Relaxed structures: InGa3AlP5

One point defect at a time was put into InGa3AlP5: Al-on-Ga antisite (site 2 of 3); In vacancy. The perfect cell has 40 atoms. Its lattice was held, and the atoms relaxed.

InGa3AlP5 (P1), relaxed in r2SCAN:
40
Lattice="-1.5099 -7.8344 5.3429 1.5099 -7.8344 -5.3429 10.1901 1.9586 -0.0006" pbc="T T T"
Ga 1.569 -7.834 -5.322
Ga 5.24 -7.835 -4.297
P 1.272 -5.875 -4.016
In 9.056 -7.834 -3.208
In 9.056 -3.917 -3.208
P 4.917 -9.794 -2.974
P 4.917 -5.876 -2.974
Al 2.694 -9.793 -2.129
Al 2.694 -5.875 -2.129
P 8.631 -9.793 -1.696
P 8.631 -5.876 -1.696
P 8.631 -1.959 -1.696
Ga 6.353 -9.793 -1.086
Ga 6.353 -5.876 -1.086
Ga 6.353 -1.959 -1.086
P 2.275 -11.751 -0.835
P 2.275 -7.834 -0.835
P 2.275 -3.917 -0.835
Ga 0.059 -11.751 0.021
Ga 0.059 -7.834 0.021
Ga 0.059 -3.917 0.021
P 5.925 -11.752 0.182
P 5.925 -7.835 0.182
P 5.925 -3.918 0.182
P 5.925 -0.001 0.182
Ga 3.73 -11.752 1.046
Ga 3.73 -7.835 1.046
Ga 3.73 -3.917 1.046
P -0.238 -9.793 1.326
P -0.238 -5.875 1.326
P -0.238 -1.958 1.326
In 7.546 -7.834 2.135
In 7.546 -3.917 2.135
P 3.407 -9.794 2.369
P 3.407 -5.876 2.369
Al 1.184 -9.793 3.214
Al 1.184 -5.875 3.214
P 7.121 -5.876 3.647
Ga 4.843 -5.876 4.257
P 0.765 -7.834 4.508

InGa3AlP5 (P1), relaxed in PBEsol:
40
Lattice="-1.5058 -7.8157 5.3272 1.5058 -7.8157 -5.3272 10.1599 1.9539 -0.0011" pbc="T T T"
Ga 1.563 -7.815 -5.307
Ga 5.225 -7.816 -4.283
P 1.265 -5.861 -4.006
In 9.029 -7.816 -3.2
In 9.029 -3.908 -3.2
P 4.906 -9.77 -2.966
P 4.906 -5.863 -2.966
Al 2.687 -9.769 -2.121
Al 2.687 -5.861 -2.121
P 8.606 -9.77 -1.695
P 8.606 -5.862 -1.695
P 8.606 -1.954 -1.695
Ga 6.336 -9.77 -1.082
Ga 6.336 -5.862 -1.082
Ga 6.336 -1.954 -1.082
P 2.267 -11.723 -0.83
P 2.267 -7.815 -0.83
P 2.267 -3.908 -0.83
Ga 0.057 -11.723 0.02
Ga 0.057 -7.815 0.02
Ga 0.057 -3.907 0.02
P 5.909 -11.724 0.182
P 5.909 -7.816 0.182
P 5.909 -3.909 0.182
P 5.909 -0.001 0.182
Ga 3.719 -11.724 1.044
Ga 3.719 -7.816 1.044
Ga 3.719 -3.908 1.044
P -0.241 -9.769 1.321
P -0.241 -5.861 1.321
P -0.241 -1.953 1.321
In 7.523 -7.816 2.127
In 7.523 -3.908 2.127
P 3.4 -9.77 2.361
P 3.4 -5.863 2.361
Al 1.181 -9.769 3.206
Al 1.181 -5.861 3.206
P 7.101 -5.862 3.632
Ga 4.83 -5.862 4.245
P 0.761 -7.815 4.498

A neutral Al-on-Ga antisite (site 2 of 3) in InGa3AlP5 (P1), 40-atom cell, relaxed in r2SCAN:
40
Lattice="-1.5099 -7.8344 5.3429 1.5099 -7.8344 -5.3429 10.1901 1.9586 -0.0006" pbc="T T T"
Ga 1.567 -7.834 -5.322
Al 5.24 -7.834 -4.298
P 1.272 -5.875 -4.015
In 9.055 -7.834 -3.208
In 9.057 -3.919 -3.207
P 4.918 -9.795 -2.974
P 4.918 -5.875 -2.974
Al 2.694 -9.794 -2.129
Al 2.694 -5.874 -2.129
P 8.63 -9.793 -1.695
P 8.63 -5.877 -1.695
P 8.633 -1.96 -1.697
Ga 6.352 -9.795 -1.083
Ga 6.352 -5.874 -1.083
Ga 6.356 -1.959 -1.087
P 2.273 -11.752 -0.837
P 2.274 -7.834 -0.837
P 2.274 -3.916 -0.837
Ga 0.058 -11.752 0.02
Ga 0.06 -7.834 0.021
Ga 0.059 -3.916 0.02
P 5.925 -11.753 0.185
P 5.925 -7.835 0.184
P 5.926 -3.917 0.185
P 5.925 0 0.18
Ga 3.729 -11.749 1.045
Ga 3.73 -7.834 1.045
Ga 3.73 -3.92 1.045
P -0.238 -9.794 1.327
P -0.237 -5.874 1.326
P -0.239 -1.959 1.328
In 7.546 -7.834 2.136
In 7.548 -3.915 2.136
P 3.408 -9.792 2.368
P 3.408 -5.877 2.368
Al 1.183 -9.792 3.212
Al 1.183 -5.876 3.212
P 7.122 -5.874 3.646
Ga 4.846 -5.875 4.255
P 0.764 -7.834 4.506

A neutral Al-on-Ga antisite (site 2 of 3) in InGa3AlP5 (P1), 40-atom cell, relaxed in PBEsol:
40
Lattice="-1.5058 -7.8157 5.3272 1.5058 -7.8157 -5.3272 10.1599 1.9539 -0.0011" pbc="T T T"
Ga 1.56 -7.815 -5.305
Al 5.224 -7.816 -4.283
P 1.267 -5.86 -4.006
In 9.028 -7.815 -3.2
In 9.031 -3.91 -3.199
P 4.904 -9.774 -2.966
P 4.905 -5.858 -2.965
Al 2.686 -9.77 -2.122
Al 2.688 -5.86 -2.121
P 8.604 -9.77 -1.693
P 8.604 -5.862 -1.693
P 8.606 -1.955 -1.695
Ga 6.334 -9.772 -1.078
Ga 6.335 -5.86 -1.078
Ga 6.337 -1.956 -1.084
P 2.265 -11.723 -0.831
P 2.266 -7.815 -0.83
P 2.266 -3.907 -0.831
Ga 0.056 -11.722 0.021
Ga 0.057 -7.816 0.021
Ga 0.057 -3.907 0.02
P 5.909 -11.725 0.185
P 5.91 -7.816 0.185
P 5.91 -3.908 0.185
P 5.911 -0.001 0.179
Ga 3.717 -11.721 1.044
Ga 3.719 -7.816 1.044
Ga 3.718 -3.911 1.043
P -0.238 -9.769 1.321
P -0.237 -5.861 1.319
P -0.241 -1.954 1.321
In 7.525 -7.815 2.128
In 7.526 -3.907 2.127
P 3.4 -9.77 2.359
P 3.4 -5.863 2.359
Al 1.182 -9.77 3.203
Al 1.182 -5.861 3.204
P 7.1 -5.861 3.632
Ga 4.831 -5.861 4.243
P 0.758 -7.816 4.494

A neutral In vacancy in InGa3AlP5 (P1), 40-atom cell, relaxed in r2SCAN:
39
Lattice="-1.5099 -7.8344 5.3429 1.5099 -7.8344 -5.3429 10.1901 1.9586 -0.0006" pbc="T T T"
Ga 5.364 -7.832 -4.301
In 9.058 -4.227 -3.225
P 4.93 -9.787 -2.979
P 4.949 -5.876 -2.969
Al 2.627 -9.796 -2.215
Al 2.689 -5.87 -2.161
P 8.635 -9.118 -1.752
P 8.636 -6.538 -1.747
P 8.649 -2.122 -1.743
Ga 6.371 -9.692 -1.066
Ga 6.386 -5.968 -1.059
Ga 6.373 -1.907 -1.077
P 2.225 -7.842 -0.868
P 2.239 -11.738 -0.849
P 2.291 -3.935 -0.817
Ga 0.007 -11.641 0.023
Ga -0.001 -7.936 0.018
Ga 0.049 -3.887 0.017
Ga 0.059 -0.046 0.028
P 5.963 -11.756 0.144
P 5.971 -3.91 0.156
P 5.84 -7.83 0.27
P 6.101 -0.001 0.283
Ga 3.745 -11.743 1.022
Ga 3.635 -7.832 1.058
Ga 3.761 -3.935 1.051
P -0.255 -13.704 1.273
P -0.259 -5.882 1.282
P 9.801 -0.006 1.303
P -0.234 -9.788 1.45
In 7.55 -3.605 2.129
In 7.517 -7.833 2.192
P 3.407 -9.8 2.367
P 3.391 -5.875 2.381
Al 1.156 -5.882 3.207
Al 1.225 -9.798 3.291
P 7.143 -5.713 3.606
Ga 4.857 -5.932 4.269
P 0.817 -7.828 4.547

A neutral In vacancy in InGa3AlP5 (P1), 40-atom cell, relaxed in PBEsol:
39
Lattice="-1.5058 -7.8157 5.3272 1.5058 -7.8157 -5.3272 10.1599 1.9539 -0.0011" pbc="T T T"
Ga 5.361 -7.813 -4.287
In 9.029 -4.215 -3.21
P 4.914 -9.764 -2.974
P 4.94 -5.858 -2.962
Al 2.609 -9.774 -2.218
Al 2.679 -5.851 -2.157
P 8.617 -9.09 -1.789
P 8.62 -6.525 -1.78
P 8.623 -2.114 -1.736
Ga 6.367 -9.671 -1.074
Ga 6.386 -5.948 -1.065
Ga 6.356 -1.89 -1.059
P 2.217 -7.822 -0.87
P 2.229 -11.709 -0.846
P 2.276 -3.925 -0.805
Ga 10.153 -9.662 0
Ga 10.149 -5.96 -0.001
Ga 0.041 -3.867 0.03
Ga 0.053 -0.059 0.041
P 5.951 -11.725 0.14
P 5.958 -3.901 0.155
P 5.831 -7.81 0.261
P 6.125 -0.001 0.34
Ga 3.737 -11.712 1.018
Ga 3.625 -7.811 1.052
Ga 3.754 -3.93 1.053
P -0.26 -13.669 1.261
P -0.264 -5.871 1.273
P 9.7 -0.008 1.323
P -0.238 -9.765 1.434
In 7.526 -3.599 2.129
In 7.495 -7.815 2.183
P 3.404 -9.772 2.364
P 3.387 -5.868 2.384
Al 1.149 -5.873 3.201
Al 1.221 -9.776 3.282
P 7.124 -5.704 3.598
Ga 4.847 -5.93 4.272
P 0.81 -7.814 4.545
